Relaxed structures: ZnLiAl

In ZnLiAl, every Li atom was replaced by Ge, Cd, In or Pb. Each began in the structure of ZnLiAl, and the atoms and the lattice relaxed within its symmetry.

ZnGeAl (P4mm), unstable to distortion according to a learned potential, relaxed in PBEsol (VASP):
{"group": "P4mm", "cell": {"a": 2.857, "c": 6.402}, "sites": [["Al", "1b", 0.5, 0.5, 0.2925], ["Ge", "1b", 0.5, 0.5, 0.6999], ["Zn", "1a", 0, 0, 0.0076]]}

ZnGeAl (P4mm), held on the lattice of ZnLiAl, relaxed in PBEsol (VASP):
{"group": "P4mm", "cell": {"a": 2.751, "c": 6.597}, "sites": [["Al", "1b", 0.5, 0.5, 0.2968], ["Ge", "1b", 0.5, 0.5, 0.6933], ["Zn", "1a", 0, 0, 0.0099]]}
